Relaxed structures: Sc3Pd2NiSn3

One point defect at a time was put into Sc3Pd2NiSn3: Sc vacancy; Sn-on-Pd antisite; Sc interstitial. The perfect cell has 27 atoms. Its lattice was held, and the atoms relaxed.

Sc3Pd2NiSn3 (P-62m), relaxed in r2SCAN:
{"group": "P-62m", "cell": {"a": 7.38, "c": 3.569}, "sites": [["Ni", "1b", 0, 0, 0.5], ["Pd", "2c", "1/3", "2/3", 0], ["Sc", "3g", 0, 0.3915, 0.5], ["Sn", "3f", 0, 0.7384, 0]]}

Sc3Pd2NiSn3 (started in P-62m), relaxed in PBEsol:
{"group": "P31m", "cell": {"a": 7.345, "c": 3.518}, "sites": [["Ni", "1a", 0, 0, 0.0001], ["Pd", "2b", "1/3", "2/3", 0.4999], ["Sc", "3c", 0, 0.6084, 0], ["Sn", "3c", 0, 0.2626, 0.5]]}

A neutral Sc vacancy in Sc3Pd2NiSn3 (P-62m), 27-atom cell, relaxed in r2SCAN:
26
Lattice="3.6902 -6.3917 -3.569 -7.3805 0 -3.569 3.6902 6.3917 -3.569" pbc="T T T"
Sn -0.997 1.727 -8.989
Sn -0.928 -1.641 -8.93
Sn 1.885 -0.017 -8.93
Sc -2.245 3.888 -7.185
Sc -2.206 -3.849 -7.135
Sc 1.463 -2.533 -7.119
Sc -2.869 -0.03 -7.135
Ni 0.007 -0.011 -7.103
Sc 4.436 -0.014 -7.135
Sc 1.46 2.469 -7.135
Pd -0.041 -4.316 -5.39
Pd 3.758 -2.122 -5.39
Sn -5.443 -0.049 -5.426
Sn -0.974 1.687 -5.382
Pd -3.699 2.134 -5.386
Pd 0.001 4.27 -5.386
Sn 2.764 4.689 -5.426
Sn 2.662 -4.611 -5.252
Pd -3.615 -2.124 -5.286
Sn -0.884 -1.698 -5.267
Sn 1.913 -0.084 -5.267
Pd 3.647 2.069 -5.286
Sc -2.91 0.016 -3.574
Sc 1.441 2.528 -3.574
Ni -0.066 0.114 -3.527
Ni -0.009 0.015 -0.065

A neutral Sc vacancy in Sc3Pd2NiSn3 (P-62m), 27-atom cell, relaxed in PBEsol:
26
Lattice="3.6727 -6.3614 -3.5179 -7.3455 0 -3.5179 3.6727 6.3614 -3.5179" pbc="T T T"
Sn -0.993 1.719 -8.87
Sn -0.924 -1.638 -8.809
Sn 1.88 -0.019 -8.809
Sc -2.23 3.863 -7.088
Sc -2.188 -3.83 -7.034
Sc 1.455 -2.521 -7.016
Sc -2.849 -0.029 -7.032
Ni 0.007 -0.012 -7.001
Sc 4.411 -0.02 -7.034
Sc 1.449 2.452 -7.032
Sn -5.406 -0.051 -5.354
Sn 2.747 4.656 -5.354
Pd -0.041 -4.29 -5.293
Pd 3.736 -2.11 -5.293
Sn -0.972 1.684 -5.302
Pd -3.68 2.126 -5.319
Pd -0.001 4.25 -5.319
Sn 2.644 -4.579 -5.168
Pd -3.599 -2.116 -5.219
Sn -0.88 -1.693 -5.181
Sn 1.906 -0.084 -5.181
Pd 3.632 2.059 -5.219
Sc -2.899 0.024 -3.522
Ni -0.069 0.12 -3.464
Sc 1.429 2.522 -3.522
Ni -0.006 0.01 -0.076

A neutral Sn-on-Pd antisite in Sc3Pd2NiSn3 (P-62m), 27-atom cell, relaxed in r2SCAN:
{"group": "R3", "cell": {"a": 12.783, "c": 10.707}, "sites": [["Ni", "9b", 0.0077, 0.3367, 0.6652], ["Pd", "3a", 0, 0, 0.1847], ["Pd", "3a", 0, 0, 0.7979], ["Pd", "9b", 0.0008, 0.6672, 0.8352], ["Sc", "9b", 0.068, 0.8768, 0.9974], ["Sc", "9b", 0.0743, 0.8674, 0.3359], ["Sc", "9b", 0.0803, 0.8583, 0.6697], ["Sn", "3a", 0, 0, 0.5172], ["Sn", "9b", 0.163, 0.405, 0.1639], ["Sn", "9b", 0.1771, 0.4249, 0.4933], ["Sn", "9b", 0.1772, 0.4242, 0.8395]]}

A neutral Sn-on-Pd antisite in Sc3Pd2NiSn3 (P-62m), 27-atom cell, relaxed in PBEsol:
{"group": "R3", "cell": {"a": 12.723, "c": 10.554}, "sites": [["Ni", "9b", 0.008, 0.3367, 0.3318], ["Pd", "3a", 0, 0, 0.4642], ["Pd", "3a", 0, 0, 0.8525], ["Pd", "9b", 0.0011, 0.6677, 0.5017], ["Sc", "9b", 0.0677, 0.877, 0.6645], ["Sc", "9b", 0.0744, 0.8675, 0.0025], ["Sc", "9b", 0.0802, 0.8586, 0.336], ["Sn", "3a", 0, 0, 0.1834], ["Sn", "9b", 0.1645, 0.4057, 0.8304], ["Sn", "9b", 0.1775, 0.4242, 0.5066], ["Sn", "9b", 0.1779, 0.4254, 0.1597]]}

A neutral Sc interstitial in Sc3Pd2NiSn3 (P-62m), 27-atom cell, relaxed in r2SCAN:
28
Lattice="3.6902 -6.3917 -3.569 -7.3805 0 -3.569 3.6902 6.3917 -3.569" pbc="T T T"
Sn -0.896 1.757 -9.078
Sn 1.922 -0.15 -8.862
Sn -1.099 -1.711 -8.849
Sc -1.983 -4.325 -7.198
Sc 1.3 -2.576 -7.172
Sc 4.517 0.056 -7.171
Sc -2.726 0.378 -7.198
Sc -3.71 -2.187 -7.111
Ni 0.003 0.018 -7.132
Sc 1.465 2.326 -7.067
Sc -2.391 3.856 -7.067
Ni -3.66 6.274 -7.131
Pd 3.668 -2.189 -6.024
Sn -1.156 -1.722 -5.509
Pd -0.042 -4.342 -5.363
Pd -3.681 2.067 -5.364
Pd 3.659 2.103 -5.364
Sn 2.776 -4.69 -5.28
Sn 1.949 -0.164 -5.28
Sn -0.913 1.671 -5.294
Pd -0.022 4.204 -5.313
Sn 2.617 4.698 -5.294
Pd -3.712 -2.188 -4.603
Sc 0.955 -2.617 -3.629
Ni -0.099 -0.073 -3.562
Sc 1.498 2.347 -3.603
Sc -2.829 0.039 -3.498
Sn 1.988 -0.207 -1.941

A neutral Sc interstitial in Sc3Pd2NiSn3 (P-62m), 27-atom cell, relaxed in PBEsol:
28
Lattice="3.6727 -6.3614 -3.5179 -7.3455 0 -3.5179 3.6727 6.3614 -3.5179" pbc="T T T"
Sn -0.889 1.747 -8.925
Sn -1.101 -1.705 -8.737
Sn 1.921 -0.152 -8.741
Sc -1.986 -4.283 -7.088
Sc 1.28 -2.563 -7.07
Sc 4.503 0.068 -7.07
Sc -2.724 0.352 -7.089
Sc -3.693 -2.179 -7.011
Ni 0 0.009 -7.031
Sc 1.473 2.312 -6.969
Sc -2.39 3.825 -6.97
Ni -3.647 6.252 -7.032
Pd 3.651 -2.177 -5.959
Sn -1.15 -1.711 -5.406
Sn -5.37 -0.208 -5.408
Pd -0.04 -4.316 -5.283
Pd -3.67 2.057 -5.288
Pd 3.645 2.088 -5.286
Sn 2.764 -4.66 -5.219
Sn 1.945 -0.168 -5.218
Sn -0.911 1.672 -5.224
Pd -0.022 4.184 -5.241
Sn 2.597 4.67 -5.224
Pd -3.694 -2.178 -4.524
Sc 0.976 -2.602 -3.57
Sc 1.496 2.324 -3.552
Ni -0.09 -0.071 -3.513
Sc -2.822 0.054 -3.452
